Relaxed structures: MgIn2SiN4

In MgIn2SiN4, a fraction x of the Mg atoms was replaced by Zn. Every composition used one cell of 16 atoms with 2 of these sites, and the atoms and the lattice relaxed.

MgZnIn4Si2N8 (Amm2), relaxed in PBEsol (VASP):
{"group": "Amm2", "cell": {"a": 6.709, "b": 6.709, "c": 9.103}, "sites": [["In", "8f", 0.2487, 0.2499, 0.25], ["Mg", "2b", 0.5, 0, 0.5], ["N", "4c", 0.2202, 0, 0.3931], ["N", "4c", 0.2789, 0, 0.8946], ["N", "4d", 0, 0.2209, 0.6052], ["N", "4e", 0.5, 0.2204, 0.1072], ["Si", "2a", 0, 0, 0.498], ["Si", "2b", 0.5, 0, 0.0021], ["Zn", "2a", 0, 0, 0.9998]]}

ZnIn2SiN4 (Fmm2), relaxed in r2SCAN (VASP):
{"group": "Fmm2", "cell": {"a": 6.672, "b": 6.673, "c": 9.179}, "sites": [["In", "8b", 0.25, 0.25, 0.25], ["N", "8c", 0, 0.2203, 0.3941], ["N", "8d", 0.2203, 0, 0.6059], ["Si", "4a", 0, 0, 0.5], ["Zn", "4a", 0, 0, 0.0001]]}

ZnIn2SiN4 (started in Fmm2), relaxed in PBEsol (VASP):
{"group": "I-42m", "cell": {"a": 4.704, "c": 9.18}, "sites": [["In", "4d", 0, 0.5, 0.25], ["N", "8i", 0.2219, 0.2219, 0.1059], ["Si", "2a", 0, 0, 0], ["Zn", "2b", 0, 0, 0.5]]}
